Relaxed structures: V2TaMoO8

A uniaxial stress strained V2TaMoO8 along [100]. Positive strain is tensile. Indices refer to the conventional cell of the ordered crystal (Cmmm). The atoms and the rest of the lattice relaxed, so that the only stress is the imposed one.

V2TaMoO8 (Cmmm), -0.75% uniaxial strain along [100], spin-polarized, relaxed in PBE (VASP):
{"group": "Cmmm", "cell": {"a": 6.557, "b": 6.712, "c": 5.965}, "sites": [["Mo", "2a", 0, 0, 0], ["O", "4g", 0.2012, 0.5, 0], ["O", "4h", 0.1955, 0.5, 0.5], ["O", "8n", 0, 0.2035, 0.2515], ["Ta", "2d", 0, 0, 0.5], ["V", "4l", 0, 0.5, 0.2424]]}

V2TaMoO8 (Cmmm), -1.5% uniaxial strain along [100], spin-polarized, relaxed in PBE (VASP):
{"group": "Cmmm", "cell": {"a": 6.507, "b": 6.7, "c": 6.002}, "sites": [["Mo", "2a", 0, 0, 0], ["O", "4g", 0.2004, 0.5, 0], ["O", "4h", 0.1945, 0.5, 0.5], ["O", "8n", 0, 0.2026, 0.2519], ["Ta", "2d", 0, 0, 0.5], ["V", "4l", 0, 0.5, 0.2425]]}

V2TaMoO8 (Cmmm), -2.25% uniaxial strain along [100], spin-polarized, relaxed in PBE (VASP):
{"group": "Cmmm", "cell": {"a": 6.458, "b": 6.684, "c": 6.043}, "sites": [["Mo", "2a", 0, 0, 0], ["O", "4g", 0.1992, 0.5, 0], ["O", "4h", 0.1933, 0.5, 0.5], ["O", "8n", 0, 0.2019, 0.2523], ["Ta", "2d", 0, 0, 0.5], ["V", "4l", 0, 0.5, 0.2429]]}

V2TaMoO8 (Cmmm), -2.25% uniaxial strain along [100], other dimensions held, spin-polarized, relaxed in PBE (VASP):
{"group": "Cmmm", "cell": {"a": 6.458, "b": 6.72, "c": 5.936}, "sites": [["Mo", "2a", 0, 0, 0], ["O", "4g", 0.2006, 0.5, 0], ["O", "4h", 0.1941, 0.5, 0.5], ["O", "8n", 0, 0.2044, 0.2511], ["Ta", "2d", 0, 0, 0.5], ["V", "4l", 0, 0.5, 0.2424]]}
